Relaxed structures from a DFT study of Co on Zr's site in ZrO2 (P21/c)

They can include metastable forms and reference structures, such as a clean host or a free molecule. Learned potentials proposed many of the starting structures, and made any amorphous part.

A periodic cell (CoO48Zr23, charge -1), relaxed in r2SCAN:
72
Lattice="6.0144 -5.2253 -5.2696 6.0144 5.2253 -5.2696 3.4302 0 10.5104" pbc="T T T"
O 8.546 0.888 -7.07
Zr 10.279 -0.228 -6.8
Zr 7.337 2.434 -6.364
Zr 7.318 -2.898 -6.34
O 9.049 -1.772 -6.05
O 10.915 1.275 -5.417
O 11.377 -1.286 -5.166
O 6.247 -1.231 -5.146
O 6.262 4.075 -5.138
O 7.984 -3.597 -4.381
O 8.083 1.756 -4.447
Zr 9.718 -2.463 -4.16
Zr 9.798 2.865 -4.169
Zr 12.044 0.207 -3.767
Zr 6.903 0.238 -3.741
O 8.622 -0.873 -3.456
O 5.427 -3.964 -2.812
O 10.468 1.346 -2.779
O 5.349 1.395 -2.748
O 5.825 -1.357 -2.522
O 10.95 -1.354 -2.533
O 5.941 3.937 -2.524
O 12.795 0.885 -1.873
O 7.67 -4.391 -1.839
O 2.531 0.865 -1.834
O 7.663 0.868 -1.816
Zr 4.252 -0.222 -1.539
Zr 9.4 -0.22 -1.543
Zr 14.576 -0.171 -1.545
Zr 6.481 -2.85 -1.149
Zr 6.492 2.409 -1.103
O 8.225 -1.762 -0.846
O 3.071 -1.739 -0.822
O 8.232 3.484 -0.812
O 4.91 1.263 -0.122
O 10.065 1.267 -0.13
O 5.4 -1.275 0.101
O 10.544 -1.265 0.109
O 7.253 -3.525 0.758
O 7.254 1.728 0.795
O 12.397 1.718 0.795
Zr 8.976 -2.406 1.081
Zr 8.976 2.849 1.101
Zr 6.057 0.224 1.501
Zr 11.208 0.217 1.53
O 2.612 -0.863 1.831
O 7.778 -0.897 1.803
O 12.932 -0.903 1.845
Co 1.007 0.123 1.843
O 7.763 4.338 1.808
O 9.674 -3.906 2.429
O 4.487 1.326 2.5
O 9.644 1.343 2.501
O 10.099 -1.362 2.745
O 4.957 -1.348 2.731
O 10.116 3.883 2.724
O 6.831 0.907 3.402
Zr 3.413 -0.23 3.723
Zr 8.539 -0.224 3.727
Zr 5.651 2.405 4.143
Zr 5.628 -2.839 4.152
O 7.297 -1.675 4.449
O 7.356 3.541 4.447
O 9.024 -3.775 4.917
O 4.075 1.276 5.104
O 9.2 1.306 5.122
O 4.536 -1.267 5.37
O 6.424 1.749 6.039
Zr 8.165 -2.453 6.33
Zr 8.184 2.923 6.33
Zr 5.255 0.23 6.745
O 6.951 -0.897 7.064

A periodic cell (CoO48Zr23, charge -1, atomic moments summing to 2 μB), relaxed in r2SCAN:
72
Lattice="6.0144 -5.2253 -5.2696 6.0144 5.2253 -5.2696 3.4302 0 10.5104" pbc="T T T"
O 8.549 0.901 -7.084
Zr 10.276 -0.238 -6.808
Zr 7.328 2.435 -6.365
Zr 7.334 -2.887 -6.34
O 9.063 -1.744 -6.072
O 10.912 1.281 -5.418
O 11.391 -1.275 -5.157
O 6.248 4.01 -5.167
O 6.246 -1.238 -5.148
O 8.03 -3.51 -4.43
O 8.082 1.76 -4.442
Zr 9.741 -2.44 -4.174
Zr 9.798 2.857 -4.175
Zr 12.052 0.209 -3.76
Zr 6.907 0.229 -3.745
O 8.634 -0.861 -3.456
O 5.461 -3.97 -2.81
O 5.346 1.348 -2.759
O 10.47 1.348 -2.778
O 5.825 -1.373 -2.525
O 10.959 -1.343 -2.525
O 5.844 3.866 -2.507
O 12.799 0.877 -1.859
O 7.687 -4.38 -1.788
O 2.538 0.87 -1.84
O 7.66 0.864 -1.814
Zr 4.252 -0.226 -1.549
Zr 9.4 -0.219 -1.541
Zr 14.581 -0.185 -1.536
Zr 6.484 -2.841 -1.13
Zr 6.479 2.399 -1.11
O 8.225 -1.759 -0.84
O 3.066 -1.733 -0.81
O 8.229 3.48 -0.827
O 4.91 1.262 -0.127
O 10.068 1.269 -0.132
O 5.398 -1.274 0.1
O 10.54 -1.265 0.111
O 7.239 -3.5 0.789
O 7.246 1.735 0.802
O 12.402 1.72 0.788
Zr 8.976 -2.404 1.091
Zr 8.969 2.847 1.092
Zr 6.057 0.228 1.505
Zr 11.207 0.222 1.527
O 7.779 -0.887 1.799
O 12.918 -0.896 1.823
O 2.601 -0.834 1.831
Co 1.01 0.161 1.844
O 7.772 4.344 1.803
O 9.67 -3.904 2.441
O 4.484 1.332 2.502
O 9.633 1.349 2.498
O 10.098 -1.355 2.744
O 4.949 -1.346 2.725
O 10.122 3.884 2.714
O 6.82 0.898 3.41
Zr 3.421 -0.225 3.737
Zr 8.539 -0.222 3.724
Zr 5.633 -2.842 4.146
Zr 5.644 2.409 4.144
O 7.309 -1.687 4.444
O 7.343 3.533 4.441
O 9.059 -3.813 4.955
O 4.072 1.274 5.115
O 9.202 1.29 5.118
O 4.537 -1.267 5.363
O 6.418 1.739 6.038
Zr 8.165 -2.456 6.322
Zr 8.166 2.9 6.334
Zr 5.248 0.226 6.753
O 6.943 -0.907 7.063

A periodic cell (CoO48Zr23, charge -1, atomic moments summing to 3.9 μB), relaxed in r2SCAN:
72
Lattice="6.0144 -5.2253 -5.2696 6.0144 5.2253 -5.2696 3.4302 0 10.5104" pbc="T T T"
O 8.532 0.885 -7.088
Zr 10.287 -0.221 -6.82
Zr 7.335 -2.857 -6.37
Zr 7.333 2.418 -6.364
O 9.066 -1.745 -6.069
O 10.925 1.271 -5.396
O 6.254 -1.259 -5.151
O 6.268 3.983 -5.161
O 11.397 -1.272 -5.145
O 8.101 1.729 -4.457
O 8.045 -3.507 -4.443
Zr 9.801 -2.402 -4.17
Zr 9.811 2.846 -4.175
Zr 6.907 0.221 -3.748
Zr 12.065 0.217 -3.748
O 8.633 -0.887 -3.445
O 5.368 -3.918 -2.76
O 5.345 1.328 -2.763
O 10.486 1.346 -2.767
O 5.834 -1.361 -2.525
O 10.966 -1.346 -2.523
O 5.795 3.842 -2.492
O 7.703 -4.326 -1.833
O 2.531 0.871 -1.826
O 7.671 0.879 -1.828
O 12.817 0.88 -1.841
Zr 4.254 -0.228 -1.545
Zr 9.398 -0.22 -1.535
Zr 14.584 -0.201 -1.529
Zr 6.482 -2.857 -1.137
Zr 6.474 2.398 -1.119
O 3.07 -1.743 -0.819
O 8.214 -1.734 -0.823
O 8.21 3.493 -0.82
O 4.902 1.268 -0.128
O 10.059 1.272 -0.13
O 5.392 -1.265 0.104
O 10.543 -1.264 0.106
O 7.25 -3.506 0.789
O 7.239 1.736 0.807
O 12.39 1.734 0.792
Zr 8.972 -2.395 1.085
Zr 8.967 2.846 1.092
Zr 6.052 0.223 1.507
Zr 11.205 0.227 1.524
Co 1.053 0.261 1.599
O 2.582 -0.885 1.818
O 7.775 -0.886 1.806
O 12.913 -0.887 1.806
O 7.779 4.345 1.812
O 9.654 -3.89 2.467
O 4.482 1.341 2.495
O 9.623 1.351 2.502
O 4.941 -1.343 2.728
O 10.1 -1.347 2.736
O 10.123 3.886 2.719
O 6.81 0.881 3.428
Zr 3.378 -0.215 3.718
Zr 8.535 -0.224 3.728
Zr 5.624 -2.833 4.149
Zr 5.641 2.399 4.155
O 7.338 -1.724 4.435
O 7.356 3.514 4.442
O 9.136 -3.884 5.045
O 4.064 1.275 5.124
O 9.201 1.276 5.126
O 4.53 -1.266 5.365
O 6.405 1.744 6.056
Zr 8.153 -2.451 6.348
Zr 8.161 2.891 6.354
Zr 5.23 0.222 6.76
O 6.94 -0.897 7.059

A periodic cell (CoO48Zr23, charge +1, atomic moments summing to 1.9 μB), relaxed in r2SCAN:
72
Lattice="6.0144 -5.2253 -5.2696 6.0144 5.2253 -5.2696 3.4302 0 10.5104" pbc="T T T"
O 8.563 0.915 -7.094
Zr 10.246 -0.236 -6.795
Zr 7.356 2.423 -6.369
O 9.031 -1.786 -5.987
O 10.912 1.284 -5.432
O 11.388 -1.278 -5.161
O 6.261 -1.227 -5.167
O 6.269 4.158 -5.051
O 8.113 1.714 -4.464
O 7.79 -3.861 -4.334
Zr 9.814 2.822 -4.185
Zr 9.889 -2.378 -4.15
Zr 12.091 0.233 -3.767
Zr 6.907 0.225 -3.746
O 8.601 -0.97 -3.441
O 5.456 -3.983 -2.846
O 10.483 1.326 -2.789
O 5.366 1.395 -2.741
O 10.987 -1.353 -2.555
O 5.805 -1.359 -2.536
O 5.942 3.95 -2.513
O 12.823 0.92 -1.892
O 7.632 -4.452 -1.828
O 2.515 0.903 -1.804
O 7.688 0.862 -1.836
Zr 9.416 -0.225 -1.55
Zr 4.234 -0.207 -1.538
Zr 14.58 -0.153 -1.536
Zr 6.464 -2.821 -1.153
Zr 6.529 2.381 -1.105
O 8.221 -1.767 -0.865
O 3.054 -1.708 -0.783
O 8.234 3.486 -0.797
O 4.897 1.272 -0.113
O 10.073 1.27 -0.136
O 5.401 -1.282 0.092
O 10.548 -1.259 0.085
O 7.271 -3.531 0.714
O 7.246 1.723 0.792
O 12.42 1.705 0.772
Zr 8.969 -2.39 1.051
Zr 8.973 2.846 1.117
Zr 6.05 0.212 1.497
Zr 11.211 0.231 1.505
O 7.765 -0.9 1.803
Co 1.025 0.096 1.838
O 7.775 4.341 1.819
O 2.556 -0.922 1.894
O 12.914 -0.929 1.878
O 9.667 -3.881 2.408
O 4.44 1.327 2.489
O 9.653 1.342 2.497
O 4.923 -1.347 2.724
O 10.095 -1.336 2.713
O 10.111 3.894 2.763
O 6.815 0.917 3.389
Zr 8.524 -0.195 3.718
Zr 3.442 -0.239 3.766
Zr 5.627 -2.836 4.15
Zr 10.7 -2.819 4.06
Zr 5.668 2.412 4.16
O 7.288 -1.645 4.462
O 7.388 3.548 4.463
O 9.045 -3.722 4.883
O 4.088 1.278 5.102
O 9.209 1.33 5.124
O 4.537 -1.27 5.39
O 6.427 1.749 6.044
Zr 8.144 -2.423 6.312
Zr 8.176 2.914 6.348
Zr 5.247 0.233 6.756
O 6.929 -0.892 7.086

A periodic cell (CoO48Zr23, charge +1, atomic moments summing to 3.8 μB), relaxed in r2SCAN:
72
Lattice="6.0144 -5.2253 -5.2696 6.0144 5.2253 -5.2696 3.4302 0 10.5104" pbc="T T T"
O 8.572 0.916 -7.087
Zr 10.236 -0.273 -6.799
Zr 7.326 2.448 -6.367
O 9.039 -1.774 -6.021
O 10.905 1.291 -5.437
O 11.384 -1.278 -5.166
O 6.247 -1.242 -5.16
O 6.239 4 -5.199
O 8.093 1.767 -4.417
O 7.921 -3.612 -4.34
Zr 9.833 -2.405 -4.155
Zr 9.852 2.769 -4.219
Zr 12.093 0.203 -3.764
Zr 6.903 0.221 -3.743
O 8.611 -0.927 -3.452
O 5.566 -3.972 -2.85
O 10.477 1.306 -2.795
O 5.355 1.372 -2.749
O 10.968 -1.373 -2.555
O 5.807 -1.372 -2.531
O 5.887 3.913 -2.527
O 12.798 0.865 -1.866
O 7.662 0.836 -1.81
O 2.516 0.883 -1.796
O 7.679 -4.423 -1.671
Zr 4.241 -0.209 -1.545
Zr 9.413 -0.221 -1.546
Zr 14.586 -0.189 -1.549
Zr 6.487 -2.782 -1.108
Zr 6.506 2.39 -1.121
O 8.241 -1.783 -0.856
O 8.258 3.463 -0.867
O 3.057 -1.706 -0.766
O 4.898 1.27 -0.116
O 10.075 1.274 -0.141
O 5.409 -1.272 0.089
O 10.542 -1.257 0.101
O 7.22 -3.465 0.805
O 12.417 1.713 0.773
O 7.237 1.752 0.797
Zr 8.974 -2.39 1.089
Zr 8.985 2.83 1.088
Zr 6.058 0.232 1.499
Zr 11.216 0.229 1.519
O 7.773 -0.872 1.79
O 2.462 -0.793 1.81
O 7.796 4.351 1.777
O 12.92 -0.91 1.851
Co 1.091 0.26 1.877
O 9.666 -3.89 2.436
O 4.42 1.304 2.499
O 9.64 1.344 2.497
O 4.866 -1.367 2.683
O 10.093 -1.346 2.734
O 10.129 3.881 2.702
O 6.788 0.892 3.402
Zr 8.527 -0.199 3.718
Zr 3.472 -0.224 3.808
Zr 5.637 -2.855 4.133
Zr 10.703 -2.855 4.111
Zr 5.654 2.414 4.165
O 7.297 -1.675 4.437
O 7.337 3.539 4.441
O 9.056 -3.799 4.933
O 4.078 1.27 5.135
O 9.213 1.291 5.121
O 4.556 -1.264 5.361
O 6.425 1.741 6.047
Zr 8.145 -2.429 6.293
Zr 8.173 2.9 6.324
Zr 5.251 0.228 6.77
O 6.937 -0.9 7.079

A periodic cell (CoO48Zr23, charge +3), relaxed in r2SCAN:
72
Lattice="6.0144 -5.2253 -5.2696 6.0144 5.2253 -5.2696 3.4302 0 10.5104" pbc="T T T"
O 8.654 0.959 -7.149
Zr 10.279 -0.322 -6.79
Zr 7.352 -2.784 -6.422
Zr 7.421 2.343 -6.405
O 9.062 -1.72 -5.986
O 10.978 1.27 -5.442
O 6.221 -1.256 -5.174
O 11.442 -1.273 -5.106
O 6.368 3.926 -5.043
O 8.021 -3.338 -4.383
O 8.147 1.752 -4.423
Zr 9.954 2.659 -4.287
Zr 9.962 -2.351 -4.094
O 7.234 4.473 -4.109
Zr 4.649 2.752 -4.048
Zr 12.161 0.199 -3.76
Co 6.875 -4.378 -3.729
Zr 6.948 0.186 -3.74
O 8.694 -0.894 -3.432
O 5.451 -3.905 -2.828
O 5.365 1.21 -2.754
O 10.581 1.306 -2.783
O 5.833 -1.4 -2.544
O 11.064 -1.342 -2.503
O 5.648 3.684 -2.403
O 7.722 -4.375 -2.082
O 12.908 0.962 -1.884
O 7.707 0.849 -1.825
O 2.558 0.922 -1.774
Zr 4.278 -0.225 -1.501
Zr 9.443 -0.211 -1.536
Zr 14.551 -0.176 -1.544
Zr 6.576 -2.796 -1.127
Zr 6.522 2.346 -1.098
O 8.206 3.54 -0.86
O 8.282 -1.762 -0.838
O 3.033 -1.645 -0.661
O 10.081 1.293 -0.156
O 4.898 1.259 -0.076
O 5.478 -1.308 0.084
O 10.574 -1.267 0.11
O 7.354 -3.592 0.678
O 12.441 1.684 0.698
O 7.258 1.721 0.826
Zr 8.995 -2.375 1.101
Zr 8.985 2.809 1.099
Zr 6.049 0.22 1.525
Zr 11.24 0.218 1.487
O 7.72 -0.95 1.843
O 12.897 -0.935 1.845
O 7.83 4.329 1.843
O 9.647 -3.864 2.524
O 9.671 1.328 2.481
O 4.616 -1.307 2.628
O 4.463 1.353 2.55
O 10.119 -1.316 2.725
O 10.12 3.88 2.81
O 6.808 0.885 3.425
Zr 8.548 -0.186 3.713
Zr 3.406 -0.126 3.861
Zr 5.604 -2.82 4.134
Zr 5.692 2.412 4.188
O 7.287 -1.656 4.461
O 7.48 3.489 4.518
O 9.269 1.304 5.122
O 9.299 -3.971 5.18
O 4.095 1.278 5.186
O 4.544 -1.266 5.392
O 6.403 1.688 6.094
Zr 8.052 -2.335 6.299
Zr 5.192 0.198 6.848
O 6.863 -0.957 7.169

A periodic cell (CoO48Zr23, charge -3, atomic moments summing to 2 μB), relaxed in r2SCAN:
72
Lattice="6.0144 -5.2253 -5.2696 6.0144 5.2253 -5.2696 3.4302 0 10.5104" pbc="T T T"
O 8.49 0.826 -7.057
Zr 10.306 -0.21 -6.83
Zr 7.333 2.429 -6.368
Zr 7.355 -2.894 -6.318
O 9.087 -1.752 -6.109
O 10.926 1.241 -5.358
O 6.22 3.915 -5.265
O 6.267 -1.253 -5.156
O 11.417 -1.273 -5.157
O 8.061 -3.435 -4.437
O 8.081 1.764 -4.448
Zr 9.757 -2.421 -4.198
Zr 9.841 2.848 -4.169
Zr 6.912 0.229 -3.758
Zr 12.055 0.216 -3.741
O 8.661 -0.831 -3.468
O 5.338 1.33 -2.776
O 5.213 -3.836 -2.672
O 10.473 1.349 -2.742
O 5.862 -1.335 -2.544
O 10.961 -1.343 -2.519
O 5.795 3.826 -2.504
O 2.53 0.845 -1.84
O 7.655 0.866 -1.819
O 12.793 0.851 -1.82
O 7.696 -4.309 -1.579
Zr 4.253 -0.242 -1.564
Zr 9.393 -0.219 -1.535
Zr 14.59 -0.203 -1.538
Zr 6.459 -2.846 -1.123
Zr 6.454 2.394 -1.127
O 3.102 -1.786 -0.87
O 8.217 -1.722 -0.819
O 8.214 3.443 -0.849
O 4.904 1.255 -0.142
O 10.05 1.268 -0.125
O 5.413 -1.26 0.081
O 10.547 -1.259 0.111
O 7.23 1.746 0.811
O 12.368 1.752 0.812
O 7.193 -3.423 0.894
Zr 8.971 -2.409 1.087
Zr 8.968 2.844 1.071
Zr 6.049 0.214 1.512
Zr 11.208 0.222 1.531
O 2.741 -0.885 1.766
O 12.927 -0.869 1.781
O 7.814 -0.843 1.786
O 7.786 4.358 1.79
Co 1.071 0.192 1.874
O 9.664 -3.916 2.446
O 4.488 1.342 2.49
O 9.62 1.359 2.496
O 5.065 -1.357 2.723
O 10.099 -1.373 2.737
O 10.143 3.88 2.673
O 6.824 0.893 3.422
Zr 3.315 -0.226 3.644
Zr 8.544 -0.236 3.722
Zr 5.63 -2.828 4.146
Zr 5.627 2.392 4.146
O 7.33 -1.706 4.429
O 7.31 3.532 4.43
O 9.059 -3.837 4.971
O 4.081 1.282 5.124
O 9.194 1.257 5.117
O 4.515 -1.264 5.333
O 6.42 1.742 6.047
Zr 8.177 -2.473 6.349
Zr 8.169 2.902 6.323
Zr 5.23 0.217 6.73
O 6.955 -0.889 7.03

A periodic cell (CoO48Zr23, charge -2, atomic moments summing to 3 μB), relaxed in r2SCAN:
72
Lattice="6.0144 -5.2253 -5.2696 6.0144 5.2253 -5.2696 3.4302 0 10.5104" pbc="T T T"
O 8.511 0.86 -7.071
Zr 10.295 -0.211 -6.819
Zr 7.333 2.42 -6.362
Zr 7.356 -2.881 -6.329
O 9.078 -1.744 -6.096
O 10.935 1.254 -5.375
O 11.408 -1.277 -5.154
O 6.245 3.951 -5.198
O 6.26 -1.258 -5.148
O 8.082 -3.481 -4.459
O 8.091 1.747 -4.452
Zr 9.765 -2.425 -4.187
Zr 9.816 2.866 -4.163
Zr 6.911 0.224 -3.749
Zr 12.053 0.214 -3.746
O 8.649 -0.853 -3.455
O 5.343 1.334 -2.766
O 10.483 1.356 -2.755
O 5.279 -3.878 -2.71
O 5.851 -1.348 -2.527
O 10.967 -1.339 -2.516
O 5.796 3.844 -2.505
O 7.689 -4.328 -1.799
O 2.539 0.86 -1.84
O 7.667 0.88 -1.823
O 12.814 0.879 -1.836
Zr 4.26 -0.236 -1.545
Zr 9.397 -0.217 -1.536
Zr 14.585 -0.2 -1.532
Zr 6.486 -2.87 -1.138
Zr 6.466 2.404 -1.12
O 3.08 -1.758 -0.839
O 8.22 -1.732 -0.822
O 8.21 3.485 -0.825
O 4.913 1.261 -0.135
O 10.056 1.273 -0.127
O 5.398 -1.265 0.102
O 10.546 -1.261 0.111
O 7.241 -3.488 0.816
O 7.241 1.739 0.807
O 12.38 1.743 0.803
Zr 8.977 -2.4 1.09
Zr 8.968 2.849 1.085
Zr 6.054 0.222 1.509
Zr 11.204 0.225 1.529
Co 0.936 0.192 1.614
O 2.666 -0.878 1.811
O 7.79 -0.873 1.799
O 12.917 -0.878 1.794
O 7.779 4.35 1.808
O 9.658 -3.9 2.471
O 4.498 1.345 2.499
O 9.621 1.356 2.501
O 10.101 -1.358 2.74
O 4.999 -1.341 2.739
O 10.13 3.886 2.705
O 6.823 0.889 3.426
Zr 3.357 -0.214 3.685
Zr 8.544 -0.232 3.729
Zr 5.636 2.399 4.148
Zr 5.627 -2.828 4.15
O 7.342 -1.723 4.433
O 7.337 3.524 4.437
O 9.116 -3.888 5.05
O 4.065 1.281 5.124
O 9.197 1.267 5.125
O 4.525 -1.261 5.356
O 6.408 1.741 6.05
Zr 8.156 2.891 6.344
Zr 8.164 -2.456 6.356
Zr 5.229 0.22 6.752
O 6.947 -0.895 7.051

A periodic cell (CoO48Zr23, atomic moments summing to 1 μB), relaxed in r2SCAN:
72
Lattice="6.0144 -5.2253 -5.2696 6.0144 5.2253 -5.2696 3.4302 0 10.5104" pbc="T T T"
O 8.559 0.903 -7.073
Zr 10.258 -0.244 -6.788
Zr 7.293 -2.884 -6.366
Zr 7.341 2.436 -6.363
O 9.037 -1.781 -6.015
O 10.911 1.283 -5.424
O 11.37 -1.291 -5.16
O 6.247 -1.233 -5.144
O 6.268 4.09 -5.128
O 8.095 1.747 -4.443
O 7.933 -3.645 -4.328
Zr 9.818 2.825 -4.184
Zr 9.758 -2.444 -4.135
Zr 12.064 0.204 -3.768
Zr 6.902 0.235 -3.735
O 8.614 -0.896 -3.446
O 5.483 -3.983 -2.834
O 10.474 1.329 -2.787
O 5.356 1.407 -2.737
O 5.815 -1.362 -2.52
O 10.951 -1.37 -2.541
O 5.955 3.964 -2.528
O 12.799 0.887 -1.879
O 7.691 -4.384 -1.837
O 2.526 0.875 -1.813
O 7.665 0.861 -1.813
Zr 4.248 -0.216 -1.533
Zr 9.404 -0.22 -1.539
Zr 14.579 -0.17 -1.544
Zr 6.488 -2.835 -1.146
Zr 6.504 2.405 -1.096
O 8.227 -1.759 -0.841
O 3.065 -1.722 -0.79
O 8.24 3.482 -0.82
O 4.902 1.263 -0.109
O 10.07 1.269 -0.13
O 5.401 -1.281 0.104
O 10.547 -1.263 0.109
O 7.26 -3.532 0.746
O 7.253 1.728 0.794
O 12.407 1.707 0.788
Zr 8.976 -2.401 1.082
Zr 8.982 2.842 1.104
Zr 6.059 0.221 1.502
Zr 11.212 0.219 1.528
O 7.771 -0.902 1.81
Co 1.048 0.145 1.837
O 7.77 4.333 1.805
O 2.545 -0.866 1.859
O 12.928 -0.917 1.868
O 9.673 -3.901 2.431
O 4.47 1.31 2.501
O 9.648 1.339 2.502
O 4.916 -1.354 2.721
O 10.098 -1.361 2.747
O 10.117 3.882 2.732
O 6.824 0.906 3.402
Zr 8.537 -0.218 3.73
Zr 3.44 -0.224 3.761
Zr 5.63 -2.844 4.151
Zr 5.661 2.406 4.155
O 7.291 -1.669 4.457
O 7.362 3.544 4.455
O 9.027 -3.772 4.915
O 4.082 1.278 5.114
O 9.208 1.313 5.127
O 4.543 -1.266 5.379
O 6.432 1.746 6.043
Zr 8.157 -2.446 6.323
Zr 8.186 2.923 6.333
Zr 5.26 0.231 6.758
O 6.945 -0.899 7.08

A periodic cell (CoO48Zr23, atomic moments summing to 2.9 μB), relaxed in r2SCAN:
72
Lattice="6.0144 -5.2253 -5.2696 6.0144 5.2253 -5.2696 3.4302 0 10.5104" pbc="T T T"
O 8.557 0.92 -7.096
Zr 10.259 -0.253 -6.807
Zr 7.303 -2.859 -6.385
Zr 7.329 2.44 -6.362
O 9.046 -1.75 -6.041
O 10.901 1.29 -5.424
O 6.248 -1.239 -5.158
O 11.382 -1.277 -5.145
O 6.258 4.04 -5.138
O 7.99 -3.564 -4.4
O 8.094 1.751 -4.438
Zr 9.803 -2.41 -4.159
Zr 9.812 2.821 -4.193
Zr 12.069 0.207 -3.761
Zr 6.902 0.223 -3.746
O 8.621 -0.9 -3.45
O 5.523 -3.971 -2.837
O 5.349 1.337 -2.758
O 10.474 1.33 -2.786
O 5.814 -1.372 -2.532
O 10.963 -1.359 -2.536
O 5.816 3.853 -2.483
O 12.805 0.88 -1.869
O 7.669 -4.422 -1.784
O 2.529 0.885 -1.823
O 7.666 0.855 -1.816
Zr 4.244 -0.218 -1.549
Zr 9.404 -0.222 -1.544
Zr 14.584 -0.181 -1.533
Zr 6.464 -2.811 -1.126
Zr 6.486 2.389 -1.116
O 8.225 -1.781 -0.861
O 3.058 -1.717 -0.788
O 8.232 3.482 -0.831
O 4.9 1.265 -0.121
O 10.067 1.269 -0.135
O 5.402 -1.279 0.092
O 10.534 -1.265 0.102
O 7.245 -3.513 0.762
O 7.24 1.739 0.805
O 12.412 1.712 0.774
Zr 8.973 -2.401 1.079
Zr 8.97 2.841 1.099
Zr 6.055 0.227 1.501
Zr 11.205 0.23 1.522
O 7.771 -0.89 1.793
O 12.906 -0.9 1.835
Co 1.119 0.27 1.821
O 7.779 4.344 1.803
O 2.562 -0.823 1.858
O 9.667 -3.892 2.435
O 4.456 1.322 2.499
O 9.63 1.349 2.5
O 4.922 -1.361 2.71
O 10.093 -1.347 2.734
O 10.12 3.889 2.725
O 6.804 0.892 3.407
Zr 8.533 -0.21 3.721
Zr 3.461 -0.24 3.768
Zr 5.633 -2.852 4.145
Zr 5.654 2.41 4.157
O 7.305 -1.682 4.441
O 7.356 3.533 4.449
O 9.061 -3.792 4.933
O 4.075 1.27 5.12
O 9.208 1.297 5.123
O 4.545 -1.274 5.37
O 6.419 1.743 6.046
Zr 8.154 -2.446 6.308
Zr 8.171 2.905 6.351
Zr 5.247 0.226 6.76
O 6.933 -0.91 7.073

A periodic cell (CoO48Zr23, atomic moments summing to 4.8 μB), relaxed in r2SCAN:
72
Lattice="6.0144 -5.2253 -5.2696 6.0144 5.2253 -5.2696 3.4302 0 10.5104" pbc="T T T"
O 8.533 0.894 -7.085
Zr 10.28 -0.23 -6.821
Zr 7.326 -2.828 -6.398
Zr 7.346 2.412 -6.361
O 9.062 -1.749 -6.051
O 10.914 1.283 -5.4
O 6.257 -1.259 -5.155
O 11.404 -1.264 -5.142
O 6.277 4.038 -5.099
O 8.057 -3.55 -4.436
O 8.101 1.749 -4.437
Zr 9.853 -2.379 -4.165
Zr 9.834 2.817 -4.189
Zr 4.721 2.881 -4.135
Zr 6.909 0.217 -3.745
Zr 12.084 0.22 -3.747
O 8.633 -0.907 -3.449
O 5.373 -3.923 -2.775
O 5.346 1.315 -2.76
O 10.497 1.337 -2.77
O 5.827 -1.362 -2.531
O 10.983 -1.349 -2.526
O 5.776 3.826 -2.479
O 7.655 -4.375 -1.881
O 2.522 0.879 -1.809
O 7.672 0.864 -1.824
O 12.831 0.892 -1.844
Zr 4.25 -0.22 -1.544
Zr 9.4 -0.224 -1.539
Zr 14.581 -0.195 -1.523
Zr 6.473 -2.846 -1.147
Zr 6.483 2.389 -1.124
O 8.22 -1.761 -0.846
O 3.072 -1.739 -0.808
O 8.217 3.489 -0.836
O 4.9 1.271 -0.122
O 10.06 1.271 -0.134
O 5.399 -1.268 0.101
O 10.538 -1.266 0.102
O 7.259 -3.524 0.753
O 7.233 1.741 0.811
O 12.391 1.731 0.786
Zr 8.965 -2.396 1.078
Zr 8.965 2.84 1.096
Zr 6.052 0.223 1.509
Zr 11.202 0.229 1.52
Co 1.085 0.273 1.532
O 7.766 -0.892 1.803
O 12.901 -0.892 1.817
O 2.549 -0.842 1.78
O 7.788 4.347 1.816
O 9.646 -3.88 2.474
O 4.461 1.339 2.499
O 9.621 1.352 2.501
O 4.898 -1.34 2.721
O 10.098 -1.338 2.73
O 10.12 3.889 2.746
O 6.798 0.876 3.43
Zr 3.384 -0.213 3.739
Zr 8.532 -0.214 3.726
Zr 5.622 -2.831 4.15
Zr 5.65 2.402 4.166
O 7.341 -1.724 4.434
O 7.381 3.506 4.451
O 9.18 -3.892 5.076
O 4.057 1.268 5.122
O 9.209 1.29 5.13
O 4.53 -1.265 5.372
O 6.394 1.747 6.067
Zr 8.138 -2.436 6.345
Zr 5.222 0.222 6.772
O 6.928 -0.894 7.066

A periodic cell (CoO48Zr23, charge +2, atomic moments summing to 1 μB), relaxed in r2SCAN:
72
Lattice="6.0144 -5.2253 -5.2696 6.0144 5.2253 -5.2696 3.4302 0 10.5104" pbc="T T T"
O 8.555 0.898 -7.095
Zr 10.267 -0.196 -6.798
Zr 7.374 2.403 -6.367
O 9.094 -1.781 -5.963
O 10.929 1.311 -5.418
O 6.291 -1.242 -5.194
O 11.461 -1.229 -5.154
O 6.215 4.095 -5.017
O 7.124 -3.85 -4.588
O 8.14 1.707 -4.468
Zr 9.834 2.83 -4.207
Zr 10.027 -2.305 -4.144
Zr 6.945 0.206 -3.765
Zr 12.145 0.271 -3.751
O 8.645 -0.989 -3.44
O 5.335 -4.039 -2.82
O 5.385 1.342 -2.752
O 10.554 1.348 -2.781
O 5.818 -1.376 -2.546
O 11.05 -1.317 -2.543
O 5.897 3.884 -2.484
O 7.641 -4.362 -1.986
O 7.724 0.865 -1.861
O 12.942 0.964 -1.878
O 2.561 0.941 -1.838
Zr 9.437 -0.226 -1.553
Zr 4.251 -0.204 -1.539
Zr 6.494 -2.842 -1.176
Zr 6.555 2.345 -1.111
O 8.222 -1.74 -0.858
O 3.064 -1.711 -0.802
O 8.229 3.509 -0.83
O 10.106 1.278 -0.154
O 4.909 1.298 -0.116
O 5.403 -1.26 0.086
O 10.558 -1.266 0.076
O 7.309 -3.549 0.679
O 12.474 1.685 0.743
O 7.275 1.708 0.775
Zr 8.971 -2.382 1.039
Zr 9.001 2.83 1.085
Zr 6.062 0.206 1.5
Zr 11.238 0.236 1.483
O 2.472 -0.854 1.777
O 7.75 -0.927 1.821
Co 0.852 -0.065 1.835
O 7.805 4.317 1.839
O 12.891 -0.979 1.898
O 9.669 -3.858 2.443
O 9.666 1.349 2.477
O 4.457 1.368 2.477
O 4.868 -1.314 2.702
O 10.114 -1.295 2.674
O 10.136 3.891 2.765
O 6.815 0.892 3.395
Zr 3.38 -0.199 3.72
Zr 8.537 -0.189 3.71
Zr 8.573 4.974 3.715
Zr 10.834 -2.716 3.951
Zr 5.647 -2.814 4.139
Zr 5.654 2.388 4.152
O 7.363 -1.696 4.47
O 7.378 3.513 4.455
O 9.335 -3.813 5.051
O 4.062 1.265 5.095
O 9.225 1.31 5.117
O 4.553 -1.273 5.368
O 6.41 1.708 6.024
Zr 8.134 -2.372 6.358
Zr 8.136 2.847 6.356
Zr 5.216 0.221 6.755
O 6.921 -0.904 7.09
